Nb4Rh4AsP3 (Pm)

This crystal was modelled from NbRhP (Pnma) by replacing 25% of the P by As in an ordered pattern.

We optimised the atoms and lattice with plane-wave r2SCAN in our DFT code, keeping the symmetry. For comparison we relaxed it with PBEsol (our DFT code).

Computing times, on virtual CPUs of a shared AMD EPYC server
Method | k-points | One run
r2SCAN (our DFT code) | 5×8×5 | 2.2 min on 1 CPU
PBEsol (our DFT code) | 5×8×5 | 88 s on 1 CPU
r2SCAN (our DFT code, second run) | 5×8×5 | 93 s on 1 CPU
RPA@r2SCAN (VASP) | n/a | not given
One run is the wall time to compute the 12-atom cell from scratch, at fixed geometry with those k-points, plus any analysis of its bands, orbitals and charges, which differs between methods. The RPA's time for a cell covers about twenty starts of its program, on the primitive cell and several k-meshes, which count as one run.

The formation energy's elemental references include orthorhombic P. The density of states is a broadened average over interpolated bands, and can be 20% or more from the value at the Fermi level itself.

data_Nb4Rh4AsP3
_symmetry_space_group_name_H-M 'Pm'
_symmetry_Int_Tables_number 6
_cell_length_a 6.381
_cell_length_b 3.774
_cell_length_c 7.223
_cell_angle_alpha 90
_cell_angle_beta 90.01
_cell_angle_gamma 90
loop_
_atom_site_label
_atom_site_fract_x
_atom_site_fract_y
_atom_site_fract_z
As1 0.7659 0 0.3703
P1 0.2332 0.5 0.6257
P2 0.7374 0.5 0.8776
P3 0.2662 0 0.1262
Nb1 0.5247 0 0.6691
Nb2 0.4639 0.5 0.3319
Nb3 0.9722 0.5 0.1624
Nb4 0.0335 0 0.8355
Rh1 0.6431 0 0.0485
Rh2 0.3514 0.5 0.9371
Rh3 0.8545 0.5 0.5762
Rh4 0.1541 0 0.4393

Property | Method and value
Formation energy (eV/atom) | r2SCAN gives −0.899, PBEsol gives −0.914
Volume per atom (Å³) | r2SCAN gives 14.50, PBEsol gives 14.23
Bulk modulus (GPa) | r2SCAN gives 236, PBEsol gives 248
Density of states within 0.4 eV of E_F (states/eV per atom) | r2SCAN gives 0.59, PBEsol gives 0.64

It has no band gap in r2SCAN, and the states at the Fermi level are mainly Nb d and Rh d.

At 0 K, PBEsol finds no imaginary vibration at the zone centre, though the machine-learned potential PET-MAD-S 1.6 finds it unstable, with imaginary vibration in a supercell of 48 atoms (down to 44i cm⁻¹). The RPA's numerical error is about 5 meV per atom in a crystal with a clear gap and 15 in one without, or at times three times that, so it doesn't resolve smaller differences. In RPA@r2SCAN (VASP), at the r2SCAN geometry, this crystal's formation energy from the elements is −0.863 eV/atom, and its energy of mixing from NbRhP and NbRhAs in the Pnma structure is 9.0 meV/atom.